Relaxed structures: CaSnO3

Films of CaSnO3 with (11-20) faces were cut to different thicknesses. Each has the bulk's composition, and bare surfaces. The in-plane lattice was held at the bulk's, and all atoms relaxed.

The (11-20) surface of CaSnO3 (R-3), 5.5 Å film, relaxed in HSE06:
20
Lattice="8.1443 -0.0338 0 -0.7122 5.9715 0 0 0 18.0017" pbc="T T F"
O 5.125 3.517 6.675
O 3.115 0.466 6.836
Ca 2.917 4.298 7.077
O 0.138 4.8 7.094
Sn 6.372 4.655 7.671
Sn 1.382 0.678 7.756
Ca 4.87 1.505 7.754
O 7.451 0.751 7.955
O 2.014 2.589 8.26
O 4.538 5.297 8.618
O 6.61 3.61 9.384
O 1.702 0.38 9.742
O 4.409 2.184 10.047
Ca 6.99 1.43 10.248
Sn 2.334 2.291 10.246
Sn 4.776 4.251 10.331
O 2.866 4.14 10.908
Ca 0.087 4.642 10.925
O 0.601 2.503 11.166
O 6.023 5.389 11.326

The (11-20) surface of CaSnO3 (R-3), 5.5 Å film, relaxed in PBEsol:
20
Lattice="8.1342 0.0001 0 -0.6866 5.9501 0 0 0 18.0017" pbc="T T F"
O 5.12 3.512 6.677
O 3.126 0.479 6.823
Ca 2.944 4.303 7.089
O 0.17 4.778 7.069
Sn 1.376 0.691 7.743
Sn 6.382 4.664 7.664
Ca 4.856 1.524 7.766
O 7.417 0.798 7.957
O 2.04 2.605 8.259
O 4.531 5.309 8.612
O 6.641 3.616 9.39
O 1.684 0.37 9.743
O 4.441 2.177 10.045
Ca 7.002 1.451 10.236
Sn 2.348 2.284 10.259
Sn 4.79 4.261 10.338
O 2.868 4.147 10.933
Ca 0.093 4.622 10.913
O 0.598 2.496 11.178
O 6.052 5.414 11.324

The (11-20) surface of CaSnO3 (R-3), 5.5 Å film, relaxed in r2SCAN:
20
Lattice="8.1474 -0.0189 0 -0.7016 5.9676 0 0 0 18.0017" pbc="T T F"
O 5.127 3.529 6.671
O 3.124 0.492 6.827
Ca 2.915 4.312 7.085
O 0.157 4.802 7.087
Sn 1.379 0.699 7.743
Sn 6.382 4.67 7.666
Ca 4.889 1.519 7.75
O 7.44 0.781 7.955
O 2.012 2.608 8.272
O 4.541 5.309 8.622
O 6.628 3.614 9.379
O 1.711 0.366 9.73
O 4.43 2.175 10.047
Ca 6.982 1.436 10.251
Sn 2.344 2.276 10.259
Sn 4.786 4.253 10.336
O 2.864 4.14 10.915
Ca 0.107 4.63 10.917
O 0.599 2.482 11.175
O 6.042 5.394 11.331

The (11-20) surface of CaSnO3 (R-3), 5.5 Å film, relaxed in r2SCAN+rVV10:
20
Lattice="8.1205 -0.0058 0 -0.6897 5.9425 0 0 0 18.0017" pbc="T T F"
O 5.113 3.53 6.67
O 3.115 0.515 6.821
Ca 2.901 4.307 7.09
O 0.172 4.787 7.084
Sn 1.372 0.711 7.74
Ca 4.886 1.525 7.747
Sn 6.372 4.663 7.666
O 7.408 0.798 7.955
O 1.995 2.615 8.285
O 4.528 5.298 8.626
O 6.618 3.607 9.376
O 1.72 0.354 9.717
O 4.428 2.165 10.046
Ca 6.95 1.438 10.254
Sn 2.343 2.258 10.262
Sn 4.775 4.242 10.335
O 2.854 4.124 10.918
Ca 0.125 4.604 10.912
O 0.601 2.453 11.181
O 6.033 5.376 11.332

The (11-20) surface of CaSnO3 (R-3), 8.3 Å film, relaxed in HSE06:
30
Lattice="8.1443 -0.0338 0 -0.7122 5.9715 0 0 0 20.7535" pbc="T T F"
O 3.011 0.636 6.705
O 5.062 3.645 6.732
O 0.018 4.898 7.057
Ca 4.909 1.545 7.434
Ca 2.712 4.443 7.464
Sn 1.287 0.8 7.649
Sn 6.291 4.761 7.759
O 7.355 0.876 7.937
O 1.765 2.599 8.566
O 4.475 5.303 8.76
O 2.087 0.039 9.342
O 4.533 2.23 9.644
O 6.716 3.938 9.568
Ca 6.774 1.626 10.179
Sn 2.646 1.756 10.3
Sn 4.786 4.181 10.454
Ca 0.658 4.312 10.575
O 2.899 3.707 11.11
O 0.717 2 11.185
O 5.345 5.899 11.412
O 2.957 0.635 11.994
O 5.667 3.339 12.188
O 0.077 5.062 12.816
Sn 1.141 1.177 12.995
Sn 6.145 5.137 13.104
Ca 4.72 1.495 13.29
Ca 2.523 4.393 13.319
O 7.414 1.039 13.697
O 2.37 2.293 14.022
O 4.421 5.302 14.049

The (11-20) surface of CaSnO3 (R-3), 8.3 Å film, relaxed in PBEsol:
30
Lattice="8.1342 0.0001 0 -0.6866 5.9501 0 0 0 20.7535" pbc="T T F"
O 3.023 0.661 6.7
O 5.019 3.68 6.754
O 0.028 4.898 7.019
Ca 4.906 1.581 7.435
Ca 2.734 4.476 7.506
Sn 1.275 0.83 7.63
Sn 6.291 4.793 7.763
O 7.319 0.949 7.944
O 1.757 2.632 8.575
O 4.477 5.369 8.782
O 2.104 0.016 9.309
O 4.551 2.252 9.626
O 6.734 3.967 9.582
Ca 6.767 1.653 10.183
Sn 2.659 1.743 10.287
Sn 4.789 4.207 10.466
Ca 0.68 4.297 10.571
O 2.897 3.698 11.127
O 0.714 1.983 11.171
O 5.344 5.934 11.445
O 2.971 0.581 11.972
O 5.691 3.319 12.178
O 0.128 5.002 12.81
Sn 1.157 1.157 12.991
Sn 6.173 5.12 13.123
Ca 4.714 1.474 13.248
Ca 2.542 4.369 13.319
O 7.42 1.053 13.734
O 2.429 2.27 14
O 4.424 5.289 14.053

The (11-20) surface of CaSnO3 (R-3), 8.3 Å film, relaxed in r2SCAN:
30
Lattice="8.1474 -0.0189 0 -0.7016 5.9676 0 0 0 20.7535" pbc="T T F"
O 3.01 0.683 6.7
O 5.049 3.68 6.734
O 0.027 4.919 7.049
Ca 4.924 1.571 7.427
Ca 2.704 4.478 7.479
Sn 1.276 0.84 7.642
Sn 6.295 4.794 7.758
O 7.343 0.924 7.945
O 1.746 2.635 8.592
O 4.475 5.347 8.769
O 2.107 0.036 9.316
O 4.541 2.247 9.628
O 6.726 3.966 9.569
Ca 6.768 1.648 10.202
Sn 2.658 1.749 10.299
Sn 4.787 4.199 10.454
Ca 0.678 4.301 10.552
O 2.905 3.701 11.126
O 0.72 1.982 11.184
O 5.339 5.912 11.438
O 2.97 0.602 11.985
O 5.7 3.314 12.161
O 0.103 5.024 12.809
Sn 1.151 1.155 12.996
Sn 6.17 5.109 13.112
Ca 4.741 1.47 13.274
Ca 2.522 4.378 13.326
O 7.419 1.03 13.705
O 2.397 2.268 14.02
O 4.435 5.265 14.053

The (11-20) surface of CaSnO3 (R-3), 8.3 Å film, relaxed in r2SCAN+rVV10:
30
Lattice="8.1205 -0.0058 0 -0.6897 5.9425 0 0 0 20.7535" pbc="T T F"
O 2.994 0.716 6.701
O 5.03 3.691 6.738
O 0.04 4.908 7.057
Ca 4.915 1.581 7.425
Ca 2.688 4.48 7.49
Sn 1.265 0.86 7.648
Sn 6.281 4.795 7.764
O 7.312 0.951 7.95
O 1.729 2.646 8.616
O 4.462 5.351 8.776
O 2.112 0.036 9.305
O 4.529 2.253 9.617
O 6.711 3.973 9.573
Ca 6.743 1.658 10.213
Sn 2.66 1.74 10.301
Sn 4.771 4.197 10.453
Ca 0.688 4.279 10.541
O 2.902 3.683 11.137
O 0.72 1.964 11.18
O 5.319 5.9 11.449
O 2.969 0.586 11.978
O 5.702 3.291 12.138
O 0.119 4.986 12.803
Sn 1.149 1.142 12.99
Sn 6.166 5.076 13.106
Ca 4.743 1.457 13.263
Ca 2.516 4.355 13.329
O 7.391 1.029 13.696
O 2.4 2.245 14.016
O 4.437 5.221 14.052

The (11-20) surface of CaSnO3 (R-3), 11.0 Å film, relaxed in HSE06:
40
Lattice="8.1443 -0.0338 0 -0.7122 5.9715 0 0 0 23.5054" pbc="T T F"
O 5.036 3.746 6.701
O 3.017 0.728 6.768
O 0.071 4.964 7.137
Ca 4.928 1.633 7.449
Ca 2.732 4.521 7.483
Sn 1.305 0.885 7.733
Sn 6.298 4.831 7.723
O 7.365 0.932 7.938
O 1.716 2.69 8.648
O 4.514 5.385 8.782
O 2.105 0.126 9.435
O 6.676 3.889 9.463
O 4.473 2.236 9.621
Ca 6.711 1.555 10.234
Ca 0.621 4.218 10.345
Sn 2.627 1.83 10.415
Sn 4.8 4.166 10.414
O 2.892 3.82 11.068
O 0.677 1.985 11.268
O 5.368 5.773 11.551
O 5.78 3.134 11.954
O 3.039 0.983 12.238
O 0.112 5.12 12.438
Sn 1.089 1.139 13.091
Sn 6.348 4.741 13.092
Ca 2.383 4.722 13.16
Ca 5.149 1.381 13.271
O 7.388 0.699 13.884
O 4.472 5.017 14.043
O 1.611 2.843 14.071
O 6.634 3.521 14.724
O 2 0.279 14.857
O 4.495 2.003 15.567
Sn 2.411 2.084 15.772
Sn 4.85 4.076 15.782
Ca 0.272 4.419 16.022
Ca 6.932 1.302 16.056
O 2.932 3.977 16.368
O 0.699 2.241 16.738
O 6.112 5.16 16.805

The (11-20) surface of CaSnO3 (R-3), 11.0 Å film, relaxed in PBEsol:
40
Lattice="8.1342 0.0001 0 -0.6866 5.9501 0 0 0 23.5054" pbc="T T F"
O 4.999 3.775 6.717
O 3.031 0.75 6.765
O 0.094 4.959 7.111
Ca 4.926 1.665 7.446
Ca 2.754 4.553 7.524
Sn 1.297 0.914 7.72
Sn 6.302 4.861 7.719
O 7.333 1.003 7.938
O 1.714 2.722 8.656
O 4.521 5.452 8.793
O 2.122 0.114 9.415
O 6.69 3.909 9.466
O 4.486 2.258 9.603
Ca 6.702 1.578 10.226
Ca 0.632 4.21 10.34
Sn 2.638 1.829 10.412
Sn 4.802 4.191 10.415
O 2.884 3.835 11.076
O 0.667 1.987 11.256
O 5.379 5.802 11.564
O 5.793 3.123 11.942
O 3.057 0.988 12.25
O 0.153 5.09 12.429
Sn 1.086 1.146 13.093
Sn 6.37 4.734 13.091
Ca 2.405 4.715 13.165
Ca 5.156 1.397 13.279
O 7.373 0.717 13.903
O 4.482 5.017 14.039
O 1.602 2.861 14.09
O 6.65 3.473 14.712
O 2.01 0.253 14.85
O 4.525 1.972 15.568
Sn 2.426 2.061 15.786
Sn 4.87 4.064 15.787
Ca 0.283 4.373 15.982
Ca 6.932 1.31 16.06
O 2.943 3.966 16.395
O 0.692 2.225 16.74
O 6.172 5.15 16.788

The (11-20) surface of CaSnO3 (R-3), 11.0 Å film, relaxed in r2SCAN:
40
Lattice="8.1474 -0.0189 0 -0.7016 5.9676 0 0 0 23.5054" pbc="T T F"
O 5.026 3.77 6.704
O 3.024 0.753 6.761
O 0.088 4.968 7.136
Ca 4.942 1.648 7.439
Ca 2.735 4.543 7.5
Sn 1.303 0.909 7.723
Sn 6.306 4.855 7.718
O 7.361 0.972 7.933
O 1.71 2.712 8.657
O 4.524 5.43 8.787
O 2.123 0.126 9.42
O 6.685 3.907 9.461
O 4.479 2.255 9.606
Ca 6.711 1.568 10.228
Ca 0.627 4.22 10.338
Sn 2.635 1.834 10.413
Sn 4.804 4.185 10.413
O 2.892 3.833 11.072
O 0.673 1.985 11.263
O 5.378 5.791 11.56
O 5.791 3.132 11.946
O 3.05 0.989 12.243
O 0.129 5.109 12.433
Sn 1.088 1.141 13.092
Sn 6.365 4.738 13.093
Ca 2.395 4.722 13.167
Ca 5.16 1.387 13.277
O 7.391 0.7 13.899
O 4.484 5.016 14.044
O 1.6 2.848 14.086
O 6.645 3.493 14.719
O 2.012 0.263 14.848
O 4.51 1.983 15.573
Sn 2.42 2.065 15.782
Sn 4.862 4.068 15.787
Ca 0.287 4.399 16.005
Ca 6.928 1.307 16.066
O 2.933 3.974 16.37
O 0.699 2.221 16.745
O 6.143 5.153 16.802

The (11-20) surface of CaSnO3 (R-3), 11.0 Å film, relaxed in r2SCAN+rVV10:
40
Lattice="8.1205 -0.0058 0 -0.6897 5.9425 0 0 0 23.5054" pbc="T T F"
O 5.009 3.772 6.714
O 3.013 0.768 6.762
O 0.103 4.945 7.151
Ca 4.932 1.65 7.442
Ca 2.726 4.534 7.516
Sn 1.298 0.917 7.729
Sn 6.295 4.848 7.726
O 7.335 0.991 7.934
O 1.703 2.712 8.671
O 4.517 5.433 8.796
O 2.129 0.125 9.417
O 6.669 3.906 9.469
O 4.468 2.26 9.603
Ca 6.689 1.572 10.228
Ca 0.63 4.206 10.339
Sn 2.634 1.828 10.416
Sn 4.791 4.183 10.416
O 2.885 3.826 11.078
O 0.669 1.976 11.26
O 5.367 5.782 11.565
O 5.779 3.123 11.941
O 3.046 0.992 12.245
O 0.141 5.085 12.427
Sn 1.081 1.14 13.089
Sn 6.356 4.722 13.089
Ca 2.395 4.705 13.166
Ca 5.147 1.39 13.278
O 7.368 0.703 13.903
O 4.477 4.999 14.037
O 1.587 2.843 14.088
O 6.63 3.472 14.709
O 2.013 0.257 14.834
O 4.501 1.971 15.571
Sn 2.418 2.051 15.776
Sn 4.852 4.057 15.779
Ca 0.3 4.377 15.989
Ca 6.904 1.313 16.064
O 2.922 3.966 16.354
O 0.703 2.2 16.744
O 6.138 5.133 16.792
